Relaxed structures: CuInSSe

A uniaxial stress strained CuInSSe along [001]. Positive strain is tensile. Indices refer to the conventional cell of the ordered crystal (I212121). The atoms and the rest of the lattice relaxed, so that the only stress is the imposed one.

CuInSSe (I212121), relaxed in WC (GPAW):
{"group": "I2_12_12_1", "cell": {"a": 5.619, "b": 5.627, "c": 11.351}, "sites": [["Cu", "4c", 0, 0.25, 0.6394], ["In", "4c", 0, 0.25, 0.1274], ["S", "4a", 0.2248, 0, 0.75], ["Se", "4b", 0.25, 0.4604, 0.5]]}

CuInSSe (I212121), relaxed in vdW-DF3-opt2 (Quantum ESPRESSO):
{"group": "I2_12_12_1", "cell": {"a": 5.657, "b": 5.663, "c": 11.429}, "sites": [["Cu", "4c", 0, 0.25, 0.64], ["In", "4c", 0, 0.25, 0.1271], ["S", "4a", 0.2244, 0, 0.75], ["Se", "4b", 0.25, 0.4595, 0.5]]}

CuInSSe (I212121), relaxed in r2SCAN+SOC (our DFT code):
{"group": "I2_12_12_1", "cell": {"a": 5.652, "b": 5.662, "c": 11.41}, "sites": [["Cu", "4c", 0, 0.25, 0.6398], ["In", "4c", 0, 0.25, 0.1275], ["S", "4a", 0.2274, 0, 0.75], ["Se", "4b", 0.25, 0.464, 0.5]]}

CuInSSe (I212121), relaxed in B3PW91 (VASP):
{"group": "I2_12_12_1", "cell": {"a": 5.691, "b": 5.695, "c": 11.481}, "sites": [["Cu", "4c", 0, 0.25, 0.1107], ["In", "4c", 0, 0.25, 0.6228], ["S", "4b", 0.25, 0.0155, 0], ["Se", "4a", 0.2195, 0.5, 0.25]]}

CuInSSe (I212121), relaxed in LDA (CP2K):
{"group": "I2_12_12_1", "cell": {"a": 5.572, "b": 5.59, "c": 11.252}, "sites": [["Cu", "4c", 0, 0.25, 0.6389], ["In", "4c", 0, 0.25, 0.1279], ["S", "4a", 0.2216, 0, 0.75], ["Se", "4b", 0.25, 0.4592, 0.5]]}

CuInSSe (I212121), -0.75% uniaxial strain along [001], relaxed in r2SCAN (our DFT code):
{"group": "I2_12_12_1", "cell": {"a": 5.67, "b": 5.679, "c": 11.327}, "sites": [["Cu", "4c", 0, 0.25, 0.6399], ["In", "4c", 0, 0.25, 0.1275], ["S", "4a", 0.2274, 0, 0.75], ["Se", "4b", 0.25, 0.4641, 0.5]]}

CuInSSe (I212121), -0.75% uniaxial strain along [001], relaxed in PBEsol (our DFT code):
{"group": "I2_12_12_1", "cell": {"a": 5.628, "b": 5.638, "c": 11.251}, "sites": [["Cu", "4c", 0, 0.25, 0.6396], ["In", "4c", 0, 0.25, 0.1275], ["S", "4a", 0.2229, 0, 0.75], ["Se", "4b", 0.25, 0.4593, 0.5]]}

CuInSSe (I212121), -0.75% uniaxial strain along [001], relaxed in r2SCAN+SOC (our DFT code):
{"group": "I2_12_12_1", "cell": {"a": 5.669, "b": 5.678, "c": 11.324}, "sites": [["Cu", "4c", 0, 0.25, 0.6399], ["In", "4c", 0, 0.25, 0.1275], ["S", "4a", 0.2274, 0, 0.75], ["Se", "4b", 0.25, 0.4642, 0.5]]}

CuInSSe (I212121), -0.75% uniaxial strain along [001], relaxed in HSE06 (our DFT code):
{"group": "I2_12_12_1", "cell": {"a": 5.698, "b": 5.705, "c": 11.375}, "sites": [["Cu", "4c", 0, 0.25, 0.1107], ["In", "4c", 0, 0.25, 0.6227], ["S", "4b", 0.25, 0.0148, 0], ["Se", "4a", 0.2201, 0.5, 0.25]]}

CuInSSe (I212121), -0.75% uniaxial strain along [001], relaxed in B3PW91 (VASP):
{"group": "I2_12_12_1", "cell": {"a": 5.701, "b": 5.705, "c": 11.394}, "sites": [["Cu", "4c", 0, 0.25, 0.1106], ["In", "4c", 0, 0.25, 0.6227], ["S", "4b", 0.25, 0.0156, 0], ["Se", "4a", 0.2195, 0.5, 0.25]]}

CuInSSe (I212121), -1.5% uniaxial strain along [001], relaxed in r2SCAN (our DFT code):
{"group": "I2_12_12_1", "cell": {"a": 5.687, "b": 5.695, "c": 11.242}, "sites": [["Cu", "4c", 0, 0.25, 0.6399], ["In", "4c", 0, 0.25, 0.1275], ["S", "4a", 0.2274, 0, 0.75], ["Se", "4b", 0.25, 0.4643, 0.5]]}

CuInSSe (I212121), -1.5% uniaxial strain along [001], relaxed in PBEsol (our DFT code):
{"group": "I2_12_12_1", "cell": {"a": 5.645, "b": 5.655, "c": 11.166}, "sites": [["Cu", "4c", 0, 0.25, 0.6397], ["In", "4c", 0, 0.25, 0.1275], ["S", "4a", 0.223, 0, 0.75], ["Se", "4b", 0.25, 0.4596, 0.5]]}

CuInSSe (I212121), -1.5% uniaxial strain along [001], relaxed in r2SCAN+SOC (our DFT code):
{"group": "I2_12_12_1", "cell": {"a": 5.686, "b": 5.695, "c": 11.239}, "sites": [["Cu", "4c", 0, 0.25, 0.6399], ["In", "4c", 0, 0.25, 0.1275], ["S", "4a", 0.2275, 0, 0.75], ["Se", "4b", 0.25, 0.4644, 0.5]]}

CuInSSe (I212121), -1.5% uniaxial strain along [001], relaxed in HSE06 (our DFT code):
{"group": "I2_12_12_1", "cell": {"a": 5.714, "b": 5.722, "c": 11.289}, "sites": [["Cu", "4c", 0, 0.25, 0.1106], ["In", "4c", 0, 0.25, 0.6227], ["S", "4b", 0.25, 0.0147, 0], ["Se", "4a", 0.2203, 0.5, 0.25]]}

CuInSSe (I212121), -1.5% uniaxial strain along [001], relaxed in B3PW91 (VASP):
{"group": "I2_12_12_1", "cell": {"a": 5.724, "b": 5.73, "c": 11.308}, "sites": [["Cu", "4c", 0, 0.25, 0.1105], ["In", "4c", 0, 0.25, 0.6227], ["S", "4b", 0.25, 0.0154, 0], ["Se", "4a", 0.22, 0.5, 0.25]]}

CuInSSe (I212121), -2.25% uniaxial strain along [001], relaxed in r2SCAN (our DFT code):
{"group": "I2_12_12_1", "cell": {"a": 5.704, "b": 5.712, "c": 11.156}, "sites": [["Cu", "4c", 0, 0.25, 0.64], ["In", "4c", 0, 0.25, 0.1275], ["S", "4a", 0.2275, 0, 0.75], ["Se", "4b", 0.25, 0.4644, 0.5]]}

CuInSSe (I212121), -2.25% uniaxial strain along [001], relaxed in PBEsol (our DFT code):
{"group": "I2_12_12_1", "cell": {"a": 5.663, "b": 5.672, "c": 11.081}, "sites": [["Cu", "4c", 0, 0.25, 0.6397], ["In", "4c", 0, 0.25, 0.1276], ["S", "4a", 0.223, 0, 0.75], ["Se", "4b", 0.25, 0.4598, 0.5]]}

CuInSSe (I212121), -2.25% uniaxial strain along [001], relaxed in WC (GPAW):
{"group": "I2_12_12_1", "cell": {"a": 5.671, "b": 5.678, "c": 11.096}, "sites": [["Cu", "4c", 0, 0.25, 0.6397], ["In", "4c", 0, 0.25, 0.1274], ["S", "4a", 0.2251, 0, 0.75], ["Se", "4b", 0.25, 0.4611, 0.5]]}

CuInSSe (I212121), -2.25% uniaxial strain along [001], relaxed in vdW-DF3-opt2 (Quantum ESPRESSO):
{"group": "I2_12_12_1", "cell": {"a": 5.71, "b": 5.714, "c": 11.173}, "sites": [["Cu", "4c", 0, 0.25, 0.6402], ["In", "4c", 0, 0.25, 0.1271], ["S", "4a", 0.2246, 0, 0.75], ["Se", "4b", 0.25, 0.4602, 0.5]]}

CuInSSe (I212121), -2.25% uniaxial strain along [001], relaxed in r2SCAN+SOC (our DFT code):
{"group": "I2_12_12_1", "cell": {"a": 5.704, "b": 5.712, "c": 11.153}, "sites": [["Cu", "4c", 0, 0.25, 0.64], ["In", "4c", 0, 0.25, 0.1276], ["S", "4a", 0.2275, 0, 0.75], ["Se", "4b", 0.25, 0.4645, 0.5]]}

CuInSSe (I212121), -2.25% uniaxial strain along [001], relaxed in HSE06 (our DFT code):
{"group": "I2_12_12_1", "cell": {"a": 5.731, "b": 5.74, "c": 11.203}, "sites": [["Cu", "4c", 0, 0.25, 0.1106], ["In", "4c", 0, 0.25, 0.6227], ["S", "4b", 0.25, 0.0147, 0], ["Se", "4a", 0.2205, 0.5, 0.25]]}

CuInSSe (I212121), -2.25% uniaxial strain along [001], relaxed in B3PW91 (VASP):
{"group": "I2_12_12_1", "cell": {"a": 5.74, "b": 5.746, "c": 11.222}, "sites": [["Cu", "4c", 0, 0.25, 0.1105], ["In", "4c", 0, 0.25, 0.6227], ["S", "4b", 0.25, 0.0155, 0], ["Se", "4a", 0.2201, 0.5, 0.25]]}

CuInSSe (I212121), -2.25% uniaxial strain along [001], relaxed in LDA (CP2K):
{"group": "I2_12_12_1", "cell": {"a": 5.624, "b": 5.64, "c": 10.999}, "sites": [["Cu", "4c", 0, 0.25, 0.6392], ["In", "4c", 0, 0.25, 0.1279], ["S", "4a", 0.2219, 0, 0.75], ["Se", "4b", 0.25, 0.4599, 0.5]]}

CuInSSe (I212121), -2.25% uniaxial strain along [001], other dimensions held, relaxed in r2SCAN (our DFT code):
{"group": "I2_12_12_1", "cell": {"a": 5.653, "b": 5.662, "c": 11.156}, "sites": [["Cu", "4c", 0, 0.25, 0.6399], ["In", "4c", 0, 0.25, 0.1275], ["S", "4a", 0.2269, 0, 0.75], ["Se", "4b", 0.25, 0.4632, 0.5]]}

CuInSSe (I212121), -2.25% uniaxial strain along [001], other dimensions held, relaxed in PBEsol (our DFT code):
{"group": "I2_12_12_1", "cell": {"a": 5.611, "b": 5.622, "c": 11.081}, "sites": [["Cu", "4c", 0, 0.25, 0.6398], ["In", "4c", 0, 0.25, 0.1274], ["S", "4a", 0.2228, 0, 0.75], ["Se", "4b", 0.25, 0.4586, 0.5]]}

CuInSSe (I212121), -2.25% uniaxial strain along [001], other dimensions held, relaxed in r2SCAN+SOC (our DFT code):
{"group": "I2_12_12_1", "cell": {"a": 5.652, "b": 5.662, "c": 11.153}, "sites": [["Cu", "4c", 0, 0.25, 0.64], ["In", "4c", 0, 0.25, 0.1274], ["S", "4a", 0.2269, 0, 0.75], ["Se", "4b", 0.25, 0.4633, 0.5]]}

CuInSSe (I212121), -2.25% uniaxial strain along [001], other dimensions held, relaxed in HSE06 (our DFT code):
{"group": "I2_12_12_1", "cell": {"a": 5.683, "b": 5.688, "c": 11.203}, "sites": [["Cu", "4c", 0, 0.25, 0.1106], ["In", "4c", 0, 0.25, 0.6228], ["S", "4b", 0.25, 0.0156, 0], ["Se", "4a", 0.2188, 0.5, 0.25]]}

CuInSSe (I212121), -2.25% uniaxial strain along [001], other dimensions held, relaxed in B3PW91 (VASP):
{"group": "I2_12_12_1", "cell": {"a": 5.692, "b": 5.695, "c": 11.222}, "sites": [["Cu", "4c", 0, 0.25, 0.1104], ["In", "4c", 0, 0.25, 0.6228], ["S", "4b", 0.25, 0.0163, 0], ["Se", "4a", 0.2185, 0.5, 0.25]]}
